Relaxed structures: MgLa2BiO6

Hydrostatic pressure was applied to MgLa2BiO6. The atoms and the lattice relaxed at each pressure.

MgLa2BiO6 (R-3), unstable to distortion according to a learned potential, relaxed in PBEsol (VASP):
{"group": "R-3", "cell": {"a": 5.9, "c": 13.942}, "sites": [["Bi", "3a", 0, 0, 0], ["La", "6c", 0, 0, 0.2646], ["Mg", "3b", 0, 0, 0.5], ["O", "18f", 0.0248, 0.4085, 0.2534]]}

MgLa2BiO6 (R-3), unstable to distortion according to a learned potential, relaxed in r2SCAN (VASP):
{"group": "R-3", "cell": {"a": 5.913, "c": 13.984}, "sites": [["Bi", "3a", 0, 0, 0], ["La", "6c", 0, 0, 0.2617], ["Mg", "3b", 0, 0, 0.5], ["O", "18f", 0.022, 0.4089, 0.2519]]}

MgLa2BiO6 (R-3), unstable to distortion according to a learned potential, relaxed in revPBE+D3(BJ) (CP2K):
{"group": "R-3", "cell": {"a": 5.963, "c": 14.057}, "sites": [["Bi", "3a", 0, 0, 0], ["La", "6c", 0, 0, 0.2631], ["Mg", "3b", 0, 0, 0.5], ["O", "18f", 0.0244, 0.4061, 0.2523]]}

MgLa2BiO6 (R-3), at 4 GPa, relaxed in PBEsol (VASP):
{"group": "R-3", "cell": {"a": 5.851, "c": 13.679}, "sites": [["Bi", "3a", 0, 0, 0], ["La", "6c", 0, 0, 0.2608], ["Mg", "3b", 0, 0, 0.5], ["O", "18f", 0.0228, 0.4086, 0.2517]]}

MgLa2BiO6 (R-3), at 4 GPa, relaxed in r2SCAN (VASP):
{"group": "R-3", "cell": {"a": 5.865, "c": 13.767}, "sites": [["Bi", "3a", 0, 0, 0], ["La", "6c", 0, 0, 0.2588], ["Mg", "3b", 0, 0, 0.5], ["O", "18f", 0.0207, 0.4094, 0.2506]]}

MgLa2BiO6 (R-3), at 4 GPa, relaxed in revPBE+D3(BJ) (CP2K):
{"group": "R-3", "cell": {"a": 5.91, "c": 13.796}, "sites": [["Bi", "3a", 0, 0, 0], ["La", "6c", 0, 0, 0.2599], ["Mg", "3b", 0, 0, 0.5], ["O", "18f", 0.0227, 0.4066, 0.2509]]}

MgLa2BiO6 (R-3), at 8 GPa, relaxed in PBEsol (VASP):
{"group": "R-3", "cell": {"a": 5.809, "c": 13.489}, "sites": [["Bi", "3a", 0, 0, 0], ["La", "6c", 0, 0, 0.2587], ["Mg", "3b", 0, 0, 0.5], ["O", "18f", 0.0218, 0.4092, 0.2507]]}

MgLa2BiO6 (R-3), at 8 GPa, relaxed in r2SCAN (VASP):
{"group": "R-3", "cell": {"a": 5.823, "c": 13.602}, "sites": [["Bi", "3a", 0, 0, 0], ["La", "6c", 0, 0, 0.2574], ["Mg", "3b", 0, 0, 0.5], ["O", "18f", 0.0204, 0.4104, 0.2499]]}

MgLa2BiO6 (R-3), at 8 GPa, relaxed in revPBE+D3(BJ) (CP2K):
{"group": "R-3", "cell": {"a": 5.864, "c": 13.604}, "sites": [["Bi", "3a", 0, 0, 0], ["La", "6c", 0, 0, 0.2582], ["Mg", "3b", 0, 0, 0.5], ["O", "18f", 0.022, 0.4076, 0.2501]]}

MgLa2BiO6 (R-3), at 12 GPa, relaxed in PBEsol (VASP):
{"group": "R-3", "cell": {"a": 5.772, "c": 13.329}, "sites": [["Bi", "3a", 0, 0, 0], ["La", "6c", 0, 0, 0.2574], ["Mg", "3b", 0, 0, 0.5], ["O", "18f", 0.0216, 0.41, 0.2501]]}

MgLa2BiO6 (R-3), at 12 GPa, relaxed in r2SCAN (VASP):
{"group": "R-3", "cell": {"a": 5.787, "c": 13.45}, "sites": [["Bi", "3a", 0, 0, 0], ["La", "6c", 0, 0, 0.2565], ["Mg", "3b", 0, 0, 0.5], ["O", "18f", 0.0205, 0.4113, 0.2494]]}

MgLa2BiO6 (R-3), at 12 GPa, relaxed in revPBE+D3(BJ) (CP2K):
{"group": "R-3", "cell": {"a": 5.824, "c": 13.437}, "sites": [["Bi", "3a", 0, 0, 0], ["La", "6c", 0, 0, 0.2572], ["Mg", "3b", 0, 0, 0.5], ["O", "18f", 0.0218, 0.4086, 0.2496]]}
